Relaxed structures: LiO

In LiO, a fraction x of the Li atoms was replaced by Na. Every composition used one cell of 8 atoms with 4 of these sites, and the atoms and the lattice relaxed.

LiO (C2/m), relaxed in r2SCAN (VASP):
{"group": "C2/m", "cell": {"a": 5.617, "b": 3.475, "c": 3.874, "beta": 112.4}, "sites": [["Li", "4i", 0.2169, 0, 0.2516], ["O", "4i", 0.1144, 0, 0.685]]}

LiO (C2/m), relaxed in PBEsol+D3 (GPAW):
{"group": "C2/m", "cell": {"a": 5.65, "b": 3.521, "c": 3.891, "beta": 113.35}, "sites": [["Li", "4i", 0.2188, 0, 0.2482], ["O", "4i", 0.1145, 0, 0.6832]]}

LiO (C2/m), relaxed in AM05 (SIESTA):
{"group": "C2/m", "cell": {"a": 5.668, "b": 3.578, "c": 3.951, "beta": 113.24}, "sites": [["Li", "4i", 0.2225, 0, 0.2543], ["O", "4i", 0.1152, 0, 0.682]]}

NaLi3O4 (Cm), relaxed in PBEsol (VASP):
{"group": "Cm", "cell": {"a": 7.898, "b": 3.63, "c": 6.0, "beta": 108.57}, "sites": [["Li", "2a", 0.1092, 0, 0.8804], ["Li", "2a", 0.1295, 0.5, 0.408], ["Li", "2a", 0.3722, 0, 0.5949], ["Na", "2a", 0.3745, 0.5, 0.1042], ["O", "2a", 0.153, 0.5, 0.765], ["O", "2a", 0.1696, 0, 0.2576], ["O", "2a", 0.3274, 0.5, 0.7065], ["O", "2a", 0.3645, 0, 0.2835]]}

NaLi3O4 (Cm), relaxed in PBEsol+D3 (GPAW):
{"group": "Cm", "cell": {"a": 7.836, "b": 3.638, "c": 5.998, "beta": 108.43}, "sites": [["Li", "2a", 0.1083, 0, 0.8817], ["Li", "2a", 0.1294, 0.5, 0.4049], ["Li", "2a", 0.3751, 0, 0.5981], ["Na", "2a", 0.3741, 0.5, 0.1043], ["O", "2a", 0.1528, 0.5, 0.7655], ["O", "2a", 0.1687, 0, 0.2557], ["O", "2a", 0.3277, 0.5, 0.7077], ["O", "2a", 0.364, 0, 0.282]]}

NaLiO2 (Cm), relaxed in r2SCAN (VASP):
{"group": "Cm", "cell": {"a": 5.602, "b": 3.233, "c": 4.834, "beta": 112.56}, "sites": [["Li", "2a", 0.1305, 0, 0.3889], ["Na", "2a", 0.4525, 0.5, 0.8601], ["O", "2a", 0.0154, 0.5, 0.5465], ["O", "2a", 0.4016, 0, 0.2045]]}

NaLiO2 (Cm), relaxed in PBEsol (VASP):
{"group": "Cm", "cell": {"a": 5.635, "b": 3.255, "c": 4.866, "beta": 112.67}, "sites": [["Li", "2a", 0.37, 0.5, 0.6108], ["Na", "2a", 0.047, 0, 0.1406], ["O", "2a", 0.0985, 0.5, 0.7931], ["O", "2a", 0.4845, 0, 0.4556]]}

NaLiO2 (Cm), relaxed in PBEsol+D3 (GPAW):
{"group": "Cm", "cell": {"a": 5.633, "b": 3.252, "c": 4.805, "beta": 113.01}, "sites": [["Li", "2a", 0.3699, 0.5, 0.6096], ["Na", "2a", 0.0471, 0, 0.1413], ["O", "2a", 0.0982, 0.5, 0.7949], ["O", "2a", 0.4848, 0, 0.4542]]}

NaLiO2 (Cm), relaxed in HSE06 (VASP):
{"group": "Cm", "cell": {"a": 5.631, "b": 3.249, "c": 4.867, "beta": 112.71}, "sites": [["Li", "2a", 0.3702, 0.5, 0.611], ["Na", "2a", 0.0468, 0, 0.1406], ["O", "2a", 0.098, 0.5, 0.7911], ["O", "2a", 0.485, 0, 0.4574]]}

NaLiO2 (Cm), relaxed in AM05 (SIESTA):
{"group": "Cm", "cell": {"a": 5.718, "b": 3.3, "c": 4.911, "beta": 112.74}, "sites": [["Li", "2a", 0.1296, 0, 0.3878], ["Na", "2a", 0.4522, 0.5, 0.8577], ["O", "2a", 0.015, 0.5, 0.545], ["O", "2a", 0.4032, 0, 0.2095]]}

Na3LiO4 (Cm), relaxed in PBEsol (VASP):
{"group": "Cm", "cell": {"a": 8.76, "b": 3.966, "c": 6.278, "beta": 108.84}, "sites": [["Li", "2a", 0.1593, 0.5, 0.4229], ["Na", "2a", 0.121, 0, 0.8862], ["Na", "2a", 0.3783, 0.5, 0.1152], ["Na", "2a", 0.3849, 0, 0.5992], ["O", "2a", 0.1533, 0, 0.2874], ["O", "2a", 0.1618, 0.5, 0.7332], ["O", "2a", 0.3092, 0, 0.2285], ["O", "2a", 0.3323, 0.5, 0.7274]]}

Na3LiO4 (Cm), relaxed in PBEsol+D3 (GPAW):
{"group": "Cm", "cell": {"a": 8.493, "b": 4.007, "c": 6.235, "beta": 109.06}, "sites": [["Li", "2a", 0.1483, 0.5, 0.4165], ["Na", "2a", 0.1216, 0, 0.8857], ["Na", "2a", 0.3768, 0.5, 0.1155], ["Na", "2a", 0.3813, 0, 0.6043], ["O", "2a", 0.1576, 0, 0.2826], ["O", "2a", 0.1604, 0.5, 0.7372], ["O", "2a", 0.3203, 0, 0.2311], ["O", "2a", 0.3336, 0.5, 0.727]]}

Na3LiO4 (Cm), relaxed in HSE06 (VASP):
{"group": "Cm", "cell": {"a": 8.811, "b": 3.94, "c": 6.314, "beta": 109.08}, "sites": [["Li", "2a", 0.1611, 0.5, 0.4255], ["Na", "2a", 0.1209, 0, 0.8866], ["Na", "2a", 0.3786, 0.5, 0.1146], ["Na", "2a", 0.3854, 0, 0.5976], ["O", "2a", 0.1535, 0, 0.2869], ["O", "2a", 0.163, 0.5, 0.7319], ["O", "2a", 0.3061, 0, 0.2287], ["O", "2a", 0.3313, 0.5, 0.7282]]}

Na3LiO4 (Cm), relaxed in AM05 (SIESTA):
{"group": "Cm", "cell": {"a": 8.81, "b": 4.021, "c": 6.33, "beta": 108.49}, "sites": [["Li", "2a", 0.1587, 0.5, 0.422], ["Na", "2a", 0.1235, 0, 0.8862], ["Na", "2a", 0.3767, 0.5, 0.1142], ["Na", "2a", 0.3825, 0, 0.5992], ["O", "2a", 0.1536, 0, 0.2867], ["O", "2a", 0.1631, 0.5, 0.7363], ["O", "2a", 0.3095, 0, 0.2286], ["O", "2a", 0.3325, 0.5, 0.7268]]}

NaO (C2/m), relaxed in r2SCAN (VASP):
{"group": "C2/m", "cell": {"a": 6.468, "b": 4.173, "c": 4.365, "beta": 114.07}, "sites": [["Na", "4i", 0.2345, 0, 0.2532], ["O", "4i", 0.0986, 0, 0.6732]]}

NaO (C2/m), relaxed in PBEsol (VASP):
{"group": "C2/m", "cell": {"a": 6.535, "b": 4.182, "c": 4.407, "beta": 114.34}, "sites": [["Na", "4i", 0.234, 0, 0.2522], ["O", "4i", 0.0982, 0, 0.6701]]}

NaO (C2/m), relaxed in PBEsol+D3 (GPAW):
{"group": "C2/m", "cell": {"a": 6.482, "b": 4.161, "c": 4.355, "beta": 114.81}, "sites": [["Na", "4i", 0.2354, 0, 0.2527], ["O", "4i", 0.0986, 0, 0.6719]]}

NaO (C2/m), relaxed in HSE06 (VASP):
{"group": "C2/m", "cell": {"a": 6.565, "b": 4.167, "c": 4.404, "beta": 114.22}, "sites": [["Na", "4i", 0.2331, 0, 0.2519], ["O", "4i", 0.0964, 0, 0.6678]]}

NaO (C2/m), relaxed in AM05 (SIESTA):
{"group": "C2/m", "cell": {"a": 6.613, "b": 4.215, "c": 4.459, "beta": 114.6}, "sites": [["Na", "4i", 0.2337, 0, 0.2548], ["O", "4i", 0.0981, 0, 0.6689]]}
